Trigonal Mo3Si4C7 from first principles

The starting structure is that of SiC (R3m), with 3/7 of the Si replaced by Mo in one ordered arrangement.

How was it computed?
Structure relaxed by r2SCAN in the program VASP. Relaxed separately: PBEsol (VASP) and the machine-learned potential PET-OMat-S.

Computing times, on virtual CPUs of a shared Intel Xeon server
Method | k-points | One run
r2SCAN (VASP) | 12×12×12 | 5.1 min on 8 CPUs
PBEsol (VASP) | 12×12×12 | 3.4 min on 6 CPUs
r2SCAN-L (VASP) | 12×12×12 | 3.4 min on 8 CPUs
PET-OMat-S | n/a | under 1 s on 1 CPU
One run is the wall time to compute the 14-atom cell from scratch, at fixed geometry with those k-points, plus any analysis of its bands, orbitals and charges, which differs between methods.

The formation energy's elemental references include diamond-cubic C. The density of states is a broadened average over interpolated bands, and can be 20% or more from the value at the Fermi level itself.

Where are the atoms?
data_Mo3Si4C7
_symmetry_space_group_name_H-M 'R3m'
_symmetry_Int_Tables_number 160
_cell_length_a 3.104
_cell_length_b 3.104
_cell_length_c 57.214
_cell_angle_alpha 90
_cell_angle_beta 90
_cell_angle_gamma 120
loop_
_atom_site_label
_atom_site_fract_x
_atom_site_fract_y
_atom_site_fract_z
C1 0 0 0.8488
C2 0 0 0.743
C3 0 0 0.6118
C4 0 0 0.4617
C5 0 0 0.3224
C6 0 0 0.2257
C7 0 0 0.0329
Si1 0 0 0.7103
Si2 0 0 0.2891
Si3 0 0 0.1912
Si4 0 0 0.9998
Mo1 0 0 0.8108
Mo2 0 0 0.5749
Mo3 0 0 0.4277

What is known of its stability?
At 0 K, PET-OMat-S finds no imaginary vibration in a supercell of 56 atoms. In r2SCAN it is unstable against its elements.

What does the calculation predict?
Property | r2SCAN | PBEsol | PET-OMat-S
Formation energy (eV/atom) | 0.065 | 0.138 | 0.132
Bulk modulus (GPa) | n/a | n/a | 206
Density of states within 0.4 eV of E_F (states/eV per atom) | 0.34 | 0.36 | n/a